Relaxed structures from a DFT study of Sn on Nb's site in LiNbO3 (R3c)

They can include metastable forms and reference structures, such as a clean host or a free molecule. Learned potentials proposed many of the starting structures, and made any amorphous part.

A periodic cell (Li38Nb37O114Sn, charge +1), relaxed in r2SCAN:
190
Lattice="7.7065 10.3818 4.6279 12.8441 -1.4831 -4.6279 -5.1376 11.8649 -4.6279" pbc="T T T"
O 8.307 8.972 -7.661
O 6.051 10.479 -7.731
O 8.95 11.598 -7.271
Li 10.234 8.981 -7.045
Li 5.061 8.823 -6.921
Li 7.717 13.383 -6.795
Nb 10.292 5.987 -6.254
Sn 7.445 10.329 -6.304
Nb 2.577 10.372 -6.219
Nb 10.295 14.848 -6.223
O 9.424 10.808 -6.041
O 9.286 4.621 -5.353
O 9.583 7.593 -5.398
O 11.773 9.062 -5.354
O -0.883 10.193 -5.357
O 12.184 11.927 -5.372
O 4.147 13.475 -5.355
O 9.613 16.399 -5.357
O 12.167 3.026 -5.349
O 6.809 5.751 -5.346
O 11.927 5.791 -5.327
O 4.405 7.427 -5.331
O 6.635 8.869 -5.305
O 1.577 9.016 -5.343
O 4.249 10.198 -5.346
O 1.905 11.925 -5.349
O 6.937 11.999 -5.341
O 9.288 13.546 -5.316
O 6.813 14.675 -5.348
O 11.972 14.655 -5.346
O 11.861 17.913 -5.337
Li 10.288 3 -4.627
Li 2.557 7.398 -4.598
Li 7.696 7.421 -4.614
Li 12.891 7.413 -4.622
Li 0.068 11.805 -4.629
Li 5.123 11.88 -4.597
Li 10.303 11.961 -4.649
Li 7.726 16.285 -4.58
Li 12.851 16.307 -4.602
Nb -2.307 13.388 -4.053
Nb 10.224 0.058 -3.946
Nb 12.863 4.444 -3.907
Nb 7.76 4.466 -3.947
Nb 10.348 8.754 -3.859
Nb 0.014 8.873 -3.92
Nb 5.161 8.886 -3.899
Nb 2.592 13.344 -3.907
Nb 7.66 13.283 -3.927
Nb 12.853 13.352 -3.912
Nb 10.287 17.771 -3.888
Nb 15.374 17.786 -3.906
O 5.833 1.548 -3.076
O 8.709 3.089 -3.058
O 8.603 8.741 -3.096
O 13.708 8.691 -3.051
O 10.909 10.419 -3.134
O 8.695 11.946 -3.068
O -1.461 11.961 -3.136
O 11.168 13.149 -3.059
O 8.579 -0.167 -3.044
O 10.98 1.534 -3.039
O 3.567 3.065 -3.033
O 13.85 3.079 -3.031
O 6.043 4.294 -3.049
O 11.173 4.263 -3.045
O 3.252 5.958 -3.023
O 8.412 6.001 -3.049
O 13.534 5.983 -3.015
O 11.256 7.441 -2.975
O 0.978 7.507 -3.033
O 6.119 7.517 -2.992
O -1.689 8.735 -3.05
O 3.436 8.685 -3.045
O 0.701 10.405 -3.024
O 5.811 10.424 -3.008
O 16.088 10.429 -3.037
O 3.567 11.983 -3.023
O 13.842 11.972 -3.036
O 0.919 13.175 -3.028
O 6.009 13.174 -2.991
O 16.308 13.174 -3.026
O -1.815 14.908 -3.047
O 3.267 14.893 -3.034
O 8.349 14.871 -3.033
O 13.535 14.873 -3.026
O 1.007 16.432 -3.038
O 6.117 16.438 -3.013
O 11.264 16.4 -3.026
O 16.395 16.449 -3.023
O 3.465 17.626 -3.027
O 8.609 17.61 -3.027
O 13.702 17.593 -3.038
O 10.957 19.334 -3.026
Li 7.714 1.476 -2.294
Li 0.008 5.914 -2.288
Li 15.432 5.921 -2.295
Li 5.133 5.958 -2.292
Li 2.583 10.36 -2.302
Li 7.708 10.365 -2.297
Li 12.826 10.365 -2.322
Li 0.047 14.842 -2.266
Li 5.14 14.83 -2.273
Li 10.245 14.795 -2.313
Li 15.415 14.838 -2.301
Li 7.705 19.266 -2.287
Li 10.27 5.871 -2.231
Nb 5.222 3.051 -1.681
Nb -0.01 2.956 -1.585
Nb 10.286 2.973 -1.594
Nb 2.584 7.421 -1.61
Nb 7.711 7.413 -1.599
Nb 17.963 7.416 -1.597
Nb 10.264 11.84 -1.625
Nb 0.005 11.868 -1.615
Nb 5.139 11.866 -1.573
Nb 15.389 11.856 -1.612
Nb 2.582 16.312 -1.594
Nb 7.715 16.273 -1.603
Nb 12.827 16.295 -1.571
Nb 5.14 20.764 -1.581
Nb 12.903 7.391 -1.548
O 4.232 1.585 -0.77
O 11.952 11.64 -0.772
O 1.894 0.066 -0.674
O 6.833 2.798 -0.736
O 4.465 4.499 -0.734
O 9.598 4.518 -0.729
O 6.737 6.049 -0.716
O 11.887 6.043 -0.686
O 1.558 6.061 -0.722
O 4.251 7.221 -0.726
O 9.396 7.237 -0.731
O 14.565 7.255 -0.696
O 1.888 8.948 -0.721
O 12.164 8.938 -0.726
O 7.038 8.956 -0.724
O 17.29 8.965 -0.741
O 4.134 10.496 -0.71
O 9.286 10.482 -0.73
O 14.434 10.489 -0.721
O 19.579 10.482 -0.701
O 1.661 11.666 -0.716
O 6.819 11.685 -0.709
O 17.101 11.696 -0.741
O 4.452 13.398 -0.683
O 9.594 13.369 -0.73
O 14.741 13.402 -0.723
O 1.588 14.947 -0.721
O 6.711 14.944 -0.688
O 11.857 14.905 -0.716
O 4.253 16.135 -0.705
O 9.39 16.102 -0.717
O 1.885 17.847 -0.718
O 7.041 17.839 -0.724
O 4.144 19.421 -0.695
O 1.67 20.56 -0.745
O 1.647 2.746 -0.615
Li 2.566 4.483 0.021
Li 7.728 4.456 0.038
Li 5.141 8.894 0.011
Li 10.28 8.892 0.031
Li 15.428 8.897 0.044
Li 2.568 13.339 0.017
Li 7.712 13.337 0.028
Li 12.851 13.309 -0.034
Li 5.146 17.803 0.003
Nb 5.153 5.935 0.723
Nb 10.282 5.936 0.73
Nb 2.562 10.369 0.718
Nb 7.71 10.376 0.721
Nb 12.842 10.372 0.713
Nb 5.139 14.837 0.737
Nb 10.283 14.813 0.716
O 3.469 5.764 1.58
O 5.824 7.476 1.585
O 10.955 7.48 1.605
O 3.555 9.005 1.592
O 8.704 9.026 1.61
O 13.832 9.018 1.597
O 6.034 10.201 1.589
O 11.169 10.209 1.596
O 8.397 11.917 1.609
O 6.131 13.472 1.626
O 8.616 14.618 1.616
O 5.811 16.389 1.626
Li 10.274 11.852 2.246
Li 7.702 7.422 2.339
Li 5.127 11.852 2.311
Li 7.682 10.301 4.535

A periodic cell (Li38Nb37O114Sn, charge +3), relaxed in r2SCAN:
190
Lattice="7.7065 10.3818 4.6279 12.8441 -1.4831 -4.6279 -5.1376 11.8649 -4.6279" pbc="T T T"
O 8.476 8.963 -7.779
O 6.262 10.557 -7.636
Li 10.329 8.944 -6.966
Li 5.092 8.884 -6.903
O 8.533 12.58 -6.431
Nb 10.413 15.037 -6.439
Nb 10.277 5.979 -6.28
Sn 7.713 10.049 -6.281
Nb 2.573 10.371 -6.245
O 7.431 12.03 -5.632
O 9.326 13.309 -5.466
O 9.313 4.56 -5.36
O 6.81 5.74 -5.373
O 11.949 5.784 -5.374
O 9.562 7.448 -5.352
O 1.557 9.031 -5.358
O 11.872 9.01 -5.358
O -0.893 10.227 -5.357
O 4.252 10.196 -5.369
O 9.464 10.154 -5.387
O 1.935 11.942 -5.369
O 12.176 11.924 -5.356
O 6.841 14.614 -5.391
O 11.919 14.632 -5.379
O 11.836 17.912 -5.379
O 12.18 3.012 -5.338
O 4.394 7.437 -5.325
O 6.611 8.803 -5.322
O 4.165 13.467 -5.332
O 9.576 16.334 -5.346
Li 7.689 16.347 -4.667
Li 10.311 2.939 -4.623
Li 2.551 7.428 -4.606
Li 7.668 7.364 -4.581
Li 12.84 7.463 -4.608
Li 0.147 11.766 -4.636
Li 10.328 11.769 -4.604
Li 12.824 16.303 -4.601
Li 4.913 11.829 -4.507
Nb -2.198 13.391 -4.205
Nb 7.814 4.482 -4.005
Nb 12.852 4.564 -3.972
Nb 10.266 8.932 -3.951
Nb 15.384 17.747 -3.965
Nb 10.29 -0.006 -3.922
Nb 0.004 8.907 -3.92
Nb 5.146 8.892 -3.91
Nb 12.831 13.345 -3.909
Nb 2.542 13.372 -3.917
Nb 10.258 17.802 -3.925
Nb 7.674 13.439 -3.844
O 5.845 1.58 -3.077
O 10.896 1.569 -3.065
O 13.915 3.189 -3.113
O 6.052 4.345 -3.075
O 8.398 6.01 -3.062
O 13.545 6.054 -3.055
O 11.277 7.558 -3.056
O 3.434 8.735 -3.051
O 0.673 10.472 -3.069
O 5.826 10.491 -3.11
O 10.945 10.454 -3.055
O 16.105 10.458 -3.054
O 8.657 12.018 -3.061
O 0.877 13.189 -3.053
O 6.003 13.187 -3.087
O 11.133 13.177 -3.067
O -1.905 14.889 -3.072
O 13.505 14.903 -3.062
O 16.407 16.424 -3.061
O 11.279 16.451 -3.053
O 8.629 -0.2 -3.041
O 3.576 3.103 -3.024
O 8.7 3.113 -3.018
O 11.232 4.246 -3.023
O 3.248 6.001 -3.043
O 0.982 7.553 -3.049
O 6.101 7.55 -2.973
O -1.687 8.732 -3.042
O 8.583 8.731 -3.036
O 13.738 8.764 -3.025
O -1.61 12.027 -3.031
O 3.551 12.008 -3.045
O 13.831 12.002 -3.027
O 16.318 13.172 -3.048
O 3.251 14.911 -3.043
O 8.449 14.911 -3.041
O 0.986 16.44 -3.041
O 6.146 16.438 -3.049
O 3.467 17.632 -3.04
O 8.594 17.627 -3.034
O 13.749 17.648 -3.036
O 10.955 19.335 -3.045
Li 12.594 2.066 -2.546
Li 5.116 6.018 -2.354
Li 15.383 14.819 -2.354
Li 7.722 1.448 -2.321
Li 0.025 5.937 -2.332
Li 10.309 5.953 -2.301
Li 15.401 6.068 -2.319
Li 2.556 10.394 -2.316
Li 7.698 10.424 -2.314
Li 12.83 10.41 -2.295
Li 0.01 14.827 -2.253
Li 10.311 14.848 -2.288
Li 5.127 14.856 -2.284
Li 7.708 19.31 -2.312
Nb 5.291 3.142 -1.756
Nb -0.011 2.97 -1.601
Nb 10.226 2.989 -1.584
Nb 17.965 7.411 -1.619
Nb 2.588 7.463 -1.616
Nb 7.75 7.483 -1.627
Nb 12.815 7.453 -1.604
Nb -0.001 11.865 -1.601
Nb 5.118 11.856 -1.59
Nb 10.261 11.883 -1.614
Nb 15.428 11.861 -1.604
Nb 2.584 16.299 -1.605
Nb 12.821 16.324 -1.592
Nb 7.7 16.355 -1.583
Nb 5.138 20.788 -1.591
O 4.341 1.56 -0.775
O 1.565 6.087 -0.773
O 4.156 19.411 -0.757
O 1.675 20.549 -0.762
O 1.664 2.741 -0.657
O 6.858 2.824 -0.747
O 4.452 4.497 -0.729
O 9.599 4.529 -0.713
O 6.749 6.041 -0.74
O 11.836 6.077 -0.73
O 4.254 7.243 -0.739
O 14.506 7.228 -0.736
O 9.384 7.258 -0.711
O 17.324 8.939 -0.697
O 1.881 8.982 -0.723
O 7.017 8.962 -0.717
O 12.152 8.985 -0.715
O 4.15 10.497 -0.737
O 9.268 10.516 -0.747
O 14.424 10.514 -0.727
O 19.592 10.485 -0.706
O 1.685 11.703 -0.74
O 6.811 11.696 -0.749
O 11.932 11.697 -0.736
O 17.112 11.66 -0.731
O 4.467 13.415 -0.742
O 9.584 13.413 -0.721
O 14.753 13.409 -0.731
O 11.843 14.938 -0.741
O 1.569 14.966 -0.727
O 6.723 14.957 -0.743
O 4.249 16.138 -0.729
O 9.371 16.15 -0.714
O 1.881 17.856 -0.727
O 7.004 17.877 -0.718
O 1.882 0.092 -0.644
Li 2.518 4.491 -0.112
Li 12.853 13.344 -0.088
Li 7.768 4.465 0.038
Li 5.122 8.921 0.016
Li 10.271 8.938 0.021
Li 15.407 8.895 0.003
Li 2.575 13.365 0.009
Li 7.711 13.354 0.01
Li 5.134 17.803 -0.007
Nb 5.286 5.964 0.621
Nb 10.291 5.959 0.734
Nb 2.547 10.409 0.708
Nb 7.698 10.404 0.707
Nb 12.849 10.405 0.712
Nb 5.151 14.833 0.715
Nb 10.278 14.847 0.712
O 3.508 5.852 1.567
O 5.851 7.486 1.562
O 10.963 7.499 1.605
O 3.577 9.049 1.573
O 13.841 9.043 1.586
O 8.712 9.064 1.599
O 6.035 10.224 1.593
O 11.173 10.235 1.599
O 8.396 11.942 1.571
O 6.144 13.465 1.596
O 8.618 14.645 1.613
O 5.837 16.373 1.576
Li 10.266 11.892 2.071
Li 7.736 7.447 2.314
Li 5.131 11.871 2.31
Li 7.673 10.286 4.457

A periodic cell (Li38Nb37O114Sn, atomic moments summing to 0.8 μB), relaxed in r2SCAN:
190
Lattice="7.7065 10.3818 4.6279 12.8441 -1.4831 -4.6279 -5.1376 11.8649 -4.6279" pbc="T T T"
O 8.455 8.91 -7.717
O 6.12 10.465 -7.684
O 8.585 11.712 -7.647
Li 7.745 13.416 -7.005
Li 5.135 8.877 -6.907
Li 10.315 8.893 -6.923
Sn 7.74 10.294 -6.381
Nb 10.272 5.931 -6.235
Nb 2.563 10.38 -6.234
Nb 10.271 14.829 -6.235
O 12.16 3.02 -5.365
O 9.286 4.561 -5.361
O 6.81 5.742 -5.36
O 11.95 5.754 -5.365
O 4.443 7.458 -5.361
O 9.585 7.452 -5.351
O 1.565 9.018 -5.365
O 6.666 8.957 -5.353
O 11.876 9.011 -5.365
O -0.897 10.211 -5.358
O 1.876 11.927 -5.364
O 12.161 11.919 -5.361
O 4.135 13.462 -5.367
O 9.253 13.459 -5.375
O 6.819 14.578 -5.381
O 11.946 14.646 -5.361
O 9.579 16.361 -5.355
O 11.847 17.914 -5.363
O 4.22 10.208 -5.346
O 9.447 10.183 -5.344
O 6.911 11.883 -5.287
Li 10.255 11.846 -4.66
Li 10.283 2.962 -4.628
Li 2.579 7.43 -4.611
Li 7.692 7.42 -4.627
Li 12.841 7.421 -4.616
Li -0.005 11.868 -4.618
Li 5.052 11.861 -4.588
Li 7.696 16.321 -4.631
Li 12.832 16.307 -4.623
Nb 5.204 8.9 -3.955
Nb 10.237 8.949 -3.953
Nb 10.27 -0.02 -3.923
Nb 7.706 4.452 -3.93
Nb 12.859 4.464 -3.942
Nb 0.001 8.905 -3.917
Nb -2.569 13.343 -3.915
Nb 2.556 13.349 -3.926
Nb 12.836 13.34 -3.921
Nb 7.725 13.405 -3.886
Nb 10.261 17.811 -3.931
Nb 15.408 17.756 -3.941
O 8.712 3.074 -3.056
O 13.861 3.098 -3.068
O 13.534 5.994 -3.053
O 0.991 7.54 -3.055
O 11.285 7.561 -3.065
O 3.485 8.701 -3.064
O 0.693 10.447 -3.052
O 5.838 10.464 -3.064
O 3.567 11.993 -3.055
O 8.672 11.98 -3.068
O 11.155 13.175 -3.053
O 3.254 14.89 -3.05
O 13.524 14.885 -3.053
O 6.145 16.429 -3.054
O 11.266 16.445 -3.051
O 16.406 16.407 -3.056
O 3.467 17.613 -3.051
O 13.744 17.612 -3.051
O 8.595 -0.18 -3.048
O 5.818 1.539 -3.044
O 10.986 1.5 -3.032
O 3.559 3.083 -3.046
O 6.035 4.266 -3.048
O 11.187 4.253 -3.047
O 3.258 5.977 -3.048
O 8.395 5.975 -3.037
O 6.133 7.524 -3.028
O -1.676 8.718 -3.043
O 8.6 8.712 -3.03
O 13.752 8.736 -3.043
O 10.966 10.447 -3.029
O 16.105 10.44 -3.047
O -1.574 11.986 -3.05
O 13.834 11.986 -3.044
O 0.888 13.176 -3.048
O 6.044 13.204 -3.026
O 16.308 13.169 -3.046
O -1.886 14.881 -3.042
O 8.425 14.922 -3.036
O 0.992 16.425 -3.046
O 8.594 17.631 -3.04
O 10.955 19.341 -3.047
Li 7.698 1.479 -2.311
Li 0.009 5.936 -2.31
Li 5.142 5.928 -2.302
Li 10.293 5.948 -2.328
Li 15.407 5.935 -2.304
Li 2.593 10.371 -2.327
Li 7.709 10.378 -2.302
Li 12.844 10.385 -2.302
Li -0.003 14.828 -2.299
Li 5.138 14.844 -2.301
Li 10.293 14.843 -2.294
Li 15.407 14.818 -2.305
Li 7.704 19.287 -2.302
Nb -0.001 2.963 -1.609
Nb 5.134 2.963 -1.609
Nb 10.254 2.957 -1.627
Nb 2.596 7.438 -1.631
Nb 7.705 7.41 -1.601
Nb 12.81 7.427 -1.633
Nb 17.981 7.406 -1.613
Nb 0.011 11.859 -1.601
Nb 5.145 11.873 -1.608
Nb 10.281 11.863 -1.614
Nb 15.418 11.858 -1.607
Nb 2.573 16.298 -1.615
Nb 7.707 16.338 -1.592
Nb 12.834 16.31 -1.612
Nb 5.134 20.76 -1.606
O 1.58 6.07 -0.75
O 1.879 0.057 -0.731
O 4.14 1.605 -0.727
O 1.671 2.784 -0.724
O 6.815 2.791 -0.735
O 4.453 4.505 -0.733
O 9.606 4.487 -0.726
O 6.72 6.043 -0.723
O 11.843 6.049 -0.744
O 4.253 7.232 -0.729
O 9.383 7.228 -0.727
O 14.5 7.227 -0.739
O 17.297 8.948 -0.732
O 1.895 8.967 -0.742
O 7.024 8.954 -0.731
O 12.155 8.966 -0.732
O 4.162 10.506 -0.739
O 9.281 10.507 -0.738
O 14.415 10.503 -0.732
O 19.555 10.494 -0.741
O 1.692 11.697 -0.737
O 6.819 11.692 -0.733
O 11.943 11.702 -0.724
O 17.093 11.681 -0.725
O 4.455 13.413 -0.737
O 9.587 13.411 -0.744
O 14.731 13.398 -0.733
O 1.579 14.948 -0.73
O 11.848 14.942 -0.742
O 6.721 14.961 -0.734
O 4.249 16.135 -0.738
O 9.383 16.151 -0.724
O 1.881 17.847 -0.742
O 7.008 17.869 -0.729
O 4.148 19.384 -0.749
O 1.678 20.573 -0.742
Li 7.71 4.448 0.012
Li 2.566 4.46 -0.001
Li 5.142 8.896 0.006
Li 10.271 8.9 0.004
Li 15.399 8.89 -0.001
Li 12.847 13.349 0.012
Li 2.575 13.351 0.014
Li 7.709 13.351 0.008
Li 5.138 17.793 0.014
Nb 5.138 5.926 0.709
Nb 10.282 5.934 0.707
Nb 2.574 10.381 0.702
Nb 7.708 10.383 0.705
Nb 12.839 10.378 0.709
Nb 5.141 14.83 0.708
Nb 10.272 14.826 0.704
O 3.466 5.75 1.593
O 5.826 7.468 1.581
O 10.966 7.472 1.581
O 3.566 9.015 1.574
O 8.7 9.017 1.578
O 13.828 9.015 1.579
O 6.034 10.203 1.581
O 11.163 10.205 1.585
O 8.397 11.92 1.582
O 6.131 13.463 1.575
O 8.597 14.648 1.577
O 5.829 16.367 1.579
Li 7.71 7.411 2.312
Li 5.143 11.862 2.322
Li 10.275 11.863 2.328
Li 7.7 10.372 4.566

A periodic cell (Li38Nb37O114Sn, charge +2, atomic moments summing to 0.8 μB), relaxed in r2SCAN:
190
Lattice="7.7065 10.3818 4.6279 12.8441 -1.4831 -4.6279 -5.1376 11.8649 -4.6279" pbc="T T T"
O 5.997 10.443 -7.763
O 8.331 9.025 -7.612
O 8.933 11.634 -7.317
Li 10.307 8.883 -7.12
Li 5.001 8.795 -6.94
Li 7.642 13.463 -6.791
Nb 10.309 5.984 -6.259
Sn 7.324 10.288 -6.312
Nb 2.587 10.372 -6.223
O 9.364 11.017 -6.178
Nb 10.296 14.842 -6.229
O 9.293 4.608 -5.361
O 6.82 5.752 -5.352
O 9.594 7.583 -5.392
O 11.731 9.085 -5.369
O -0.881 10.192 -5.353
O 4.267 10.186 -5.361
O 12.18 11.939 -5.366
O 6.95 11.976 -5.368
O 9.606 16.384 -5.356
O 12.174 3.024 -5.349
O 11.934 5.79 -5.32
O 4.405 7.428 -5.328
O 6.644 8.821 -5.269
O 1.584 9.013 -5.344
O 1.923 11.92 -5.343
O 4.145 13.473 -5.345
O 9.286 13.52 -5.33
O 6.804 14.655 -5.348
O 11.968 14.656 -5.347
O 11.86 17.91 -5.339
Li 10.301 2.994 -4.631
Li 2.563 7.391 -4.6
Li 7.717 7.402 -4.599
Li 12.899 7.415 -4.621
Li 0.114 11.765 -4.623
Li 5.12 11.877 -4.587
Li 7.715 16.281 -4.589
Li 12.853 16.314 -4.603
Li 10.372 12.024 -4.545
Nb -2.203 13.405 -4.155
Nb 10.205 0.07 -3.964
Nb 7.789 4.471 -3.969
Nb 12.862 4.443 -3.899
Nb 0.037 8.864 -3.927
Nb 5.146 8.874 -3.882
Nb 7.668 13.296 -3.925
Nb 2.59 13.352 -3.902
Nb 12.868 13.368 -3.913
Nb 10.279 17.761 -3.896
Nb 15.376 17.809 -3.898
Nb 10.35 8.741 -3.846
O 5.848 1.557 -3.096
O 6.051 4.323 -3.067
O -1.675 8.706 -3.061
O 8.603 8.734 -3.09
O 10.905 10.421 -3.143
O 8.703 11.944 -3.086
O -1.497 11.962 -3.128
O 11.181 13.156 -3.055
O -1.823 14.892 -3.052
O 8.572 -0.169 -3.044
O 10.965 1.528 -3.031
O 3.576 3.065 -3.035
O 8.707 3.089 -3.049
O 13.845 3.071 -3.027
O 11.174 4.254 -3.035
O 3.255 5.962 -3.024
O 8.415 5.999 -3.043
O 13.539 5.974 -3.006
O 11.268 7.425 -2.971
O 0.984 7.497 -3.033
O 6.114 7.518 -2.975
O 3.43 8.69 -3.039
O 13.706 8.686 -3.049
O 0.69 10.406 -3.023
O 5.803 10.421 -3.014
O 16.084 10.432 -3.048
O 3.561 11.987 -3.021
O 13.842 11.976 -3.04
O 0.906 13.176 -3.035
O 6.014 13.161 -3.011
O 16.307 13.174 -3.034
O 3.263 14.895 -3.025
O 8.356 14.856 -3.038
O 13.543 14.89 -3.03
O 1.009 16.439 -3.023
O 6.12 16.427 -3.02
O 11.275 16.408 -3.028
O 16.395 16.477 -3.02
O 3.472 17.629 -3.015
O 8.604 17.596 -3.033
O 13.713 17.617 -3.031
O 10.932 19.33 -3.035
Li 7.713 1.468 -2.291
Li 0.012 5.904 -2.288
Li 15.434 5.918 -2.299
Li 5.128 5.976 -2.286
Li 2.575 10.363 -2.295
Li 7.706 10.364 -2.307
Li 12.821 10.365 -2.327
Li 0.053 14.849 -2.256
Li 5.141 14.822 -2.279
Li 10.256 14.8 -2.311
Li 15.423 14.846 -2.316
Li 7.711 19.262 -2.294
Li 10.275 5.868 -2.219
Nb 5.271 3.096 -1.725
Nb 0 2.956 -1.585
Nb 10.265 2.974 -1.589
Nb 2.582 7.414 -1.601
Nb 7.714 7.412 -1.591
Nb 17.959 7.415 -1.599
Nb 10.263 11.838 -1.621
Nb -0.005 11.88 -1.617
Nb 5.136 11.862 -1.578
Nb 15.38 11.858 -1.622
Nb 2.589 16.325 -1.586
Nb 7.71 16.277 -1.601
Nb 12.831 16.298 -1.567
Nb 5.151 20.774 -1.582
Nb 12.904 7.389 -1.544
O 4.315 1.555 -0.809
O 17.281 8.969 -0.758
O 11.951 11.639 -0.775
O 17.1 11.698 -0.751
O 1.902 0.085 -0.661
O 6.85 2.803 -0.739
O 4.471 4.487 -0.727
O 9.597 4.515 -0.715
O 6.739 6.048 -0.708
O 11.882 6.042 -0.68
O 1.559 6.058 -0.717
O 4.251 7.218 -0.72
O 9.395 7.233 -0.718
O 14.564 7.243 -0.698
O 1.888 8.947 -0.719
O 12.169 8.935 -0.723
O 7.036 8.952 -0.723
O 4.132 10.498 -0.712
O 9.285 10.48 -0.73
O 14.432 10.486 -0.73
O 19.591 10.49 -0.688
O 1.647 11.663 -0.718
O 6.816 11.681 -0.717
O 4.457 13.401 -0.696
O 9.592 13.367 -0.734
O 14.743 13.404 -0.728
O 6.712 14.94 -0.697
O 11.861 14.908 -0.722
O 1.591 14.957 -0.717
O 4.255 16.141 -0.703
O 9.388 16.102 -0.723
O 7.041 17.837 -0.729
O 1.901 17.861 -0.696
O 4.149 19.449 -0.674
O 1.669 20.564 -0.738
O 1.681 2.749 -0.641
Li 12.849 13.306 -0.057
Li 2.564 4.489 0.02
Li 5.138 8.895 0.012
Li 10.283 8.892 0.03
Li 15.422 8.888 0.038
Li 2.572 13.338 0.005
Li 7.711 13.333 0.024
Li 5.148 17.811 0.003
Li 7.729 4.461 0.055
Nb 5.156 5.934 0.727
Nb 10.289 5.937 0.738
Nb 2.56 10.369 0.718
Nb 7.704 10.372 0.716
Nb 12.854 10.373 0.713
Nb 5.142 14.83 0.734
Nb 10.283 14.815 0.714
O 3.467 5.75 1.582
O 5.824 7.474 1.59
O 10.956 7.479 1.615
O 3.554 9.006 1.591
O 8.705 9.031 1.616
O 13.831 9.018 1.604
O 6.031 10.197 1.588
O 11.173 10.21 1.595
O 8.387 11.917 1.6
O 6.135 13.47 1.626
O 8.617 14.618 1.609
O 5.812 16.383 1.624
Li 10.269 11.857 2.162
Li 7.704 7.43 2.344
Li 5.123 11.852 2.294
Li 7.682 10.318 4.468
